Computed properties of Hf3ZrNi4Ga2BiSb (C2)

This crystal was modelled from Zr2Ni2GaSb (I-42d) by replacing 75% of the Zr by Hf in an ordered pattern, then replacing 50% of the Sb by Bi in an ordered pattern.

Structure relaxed by HSE06 in the program VASP. Relaxed separately: r2SCAN (VASP), the machine-learned potential PET-OMat-S and PBEsol (VASP).

Computing times, on virtual CPUs of a shared Intel Xeon server
Method | k-points | One run
HSE06 (VASP) | 2×2×2 | 8.2 min on 16 CPUs
PBEsol (VASP) | 6×6×6 | 3.9 min on 6 CPUs
r2SCAN (VASP) | 6×6×6 | 8.6 min on 16 CPUs
HSEsol (VASP) | 3×3×3 | 28 min on 16 CPUs
PET-OMat-S | n/a | under 1 s on 1 CPU
One run is the wall time to compute the 12-atom cell from scratch, at fixed geometry with those k-points, plus any analysis of its bands, orbitals and charges, which differs between methods. Semilocal runs correct the energies, forces and stresses of HSE06 (VASP) and HSEsol (VASP) for a coarse k-mesh, and a single run's time leaves them out.

The properties listed below are for a state with no moment on Ni. Spin-orbit coupling is left out of the properties listed below, though the crystal holds Bi and Sb. The HSE06 k-mesh is coarse, which can put its gap about 0.1 eV off.

Property | HSE06 | r2SCAN | PET-OMat-S | PBEsol
Band gap (eV) | 0.60 | 0.54 | n/a | 0.44
Formation energy (eV/atom) | −0.707 | −0.656 | −0.571 | −0.627
Volume per atom (Å³) | 17.87 | 17.99 | 18.34 | 17.69
Bulk modulus (GPa) | n/a | n/a | 122 | n/a
Harmonic-mean hole mass (m_e) | n/a | 0.54 | n/a | 0.61

In HSE06 the gap is direct; the conduction edge is mainly Ni d and Hf d.

At 0 K, PET-OMat-S finds no imaginary vibration at the zone centre.

data_Hf3ZrNi4Ga2BiSb
_symmetry_space_group_name_H-M 'C2'
_symmetry_Int_Tables_number 5
_cell_length_a 8.468
_cell_length_b 11.953
_cell_length_c 5.989
_cell_angle_alpha 90
_cell_angle_beta 134.97
_cell_angle_gamma 90
loop_
_atom_site_label
_atom_site_fract_x
_atom_site_fract_y
_atom_site_fract_z
Ni1 0.254 0.6239 0.0094
Ni2 0.2466 0.3762 0.4986
Ga1 0 0.2493 0.5
Ga2 0 0.0002 0
Hf1 0 0.0085 0.5
Zr1 0 0.4913 0.5
Hf2 0 0.2422 0
Hf3 0 0.7581 0
Bi1 0 0.7499 0.5
Sb1 0 0.5002 0